Cubic Sm6Ni16P7 from first principles

The starting structure is that of Sc6Ni16Si7 (Fm-3m), with Sc replaced by Sm, and Si replaced by P.

Method
VASP relaxed the atoms and the lattice in PBE, with PBE PAW potentials (P, Ni_pv, Sm_3), a 520 eV cutoff, Gaussian smearing of 0.1 eV and 4×4×4 k-points along the computed cell's own vectors. The spins are collinear and spin–orbit coupling is left out, so no moment has an orbital part. An atom's moment is the part within a sphere round it, so the atoms' moments needn't add up to the cell's.

Computing times, on virtual CPUs of a shared server
Method | k-points | Work | Runs | Total CPU time
PBE (VASP) | 4×4×4 | 1 cell of 29 atoms, relaxed | 2 | 1.7 h
A total includes any relaxation, mostly from another method's geometry, and further runs for band edges, spin states, other properties or references, whose cells and meshes can differ.

The 4f electrons of Sm are frozen in the core, as in Sm³⁺, so no computed moment includes theirs. By Hund's rules the free ion has 0.71 μB, from spin and orbit together, and a crystal's field can lower that. The PBE formation energy is against the pure elements, each relaxed by the same method, and has no fitted corrections. In a test on known compounds, such values lay typically 0.05 eV per atom from measured enthalpies, and over 0.18 in one case of ten. It doesn't show whether the crystal is stable against other compounds.

Structure
The crystal is cubic (Fm-3m). Its 29-atom cell in extended XYZ format, in Å:
29
Lattice="0 5.8711 5.8711 5.8711 0 5.8711 5.8711 5.8711 0" pbc="T T T"
P 5.871 5.871 5.871
P 2.936 2.936 5.871
P 2.936 0 2.936
P 0 2.936 2.936
P 2.936 2.936 0
P 2.936 5.871 2.936
P 5.871 2.936 2.936
Ni 7.246 7.246 4.496
Ni 7.246 4.496 7.246
Ni 4.496 7.246 7.246
Ni 4.496 4.496 4.496
Ni 4.496 4.496 7.246
Ni 4.496 7.246 4.496
Ni 7.246 4.496 4.496
Ni 7.246 7.246 7.246
Ni 3.834 3.834 2.038
Ni 3.834 2.038 3.834
Ni 2.038 3.834 3.834
Ni 2.038 2.038 2.038
Ni 7.909 7.909 9.705
Ni 7.909 9.705 7.909
Ni 9.705 7.909 7.909
Ni 9.705 9.705 9.705
Sm 5.871 5.871 2.476
Sm 5.871 9.267 5.871
Sm 9.267 5.871 5.871
Sm 5.871 5.871 9.267
Sm 5.871 2.476 5.871
Sm 2.476 5.871 5.871

Spin moments in μB, without the 4f electrons of Sm, in the same order of atoms:
PBE: 0.00 0.00 0.00 0.00 0.00 0.00 0.00 0.00 0.00 0.00 0.00 0.00 0.00 0.00 0.00 0.00 0.00 0.00 0.00 0.00 0.00 0.00 0.00 0.00 0.00 0.00 0.00 0.00 0.00

Results
Net spin moment of the 29-atom cell, without the 4f electrons of Sm: PBE gives 0.01 μB
Formation energy: PBE gives −0.643 eV/atom
Volume: PBE gives 13.96 Å³ per atom

In PBE the state given has no atom with a moment of 0.1 μB or more, and no gap or one of under 0.1 eV. Its spins started with sizes of 1.5 μB on Ni. The crystal was relaxed from a start with parallel spins. No antiparallel start was tried, and one might keep its moments. The relaxation kept the symmetry of the atoms and their starting spins. Any distortions of under 0.02 Å were then averaged out.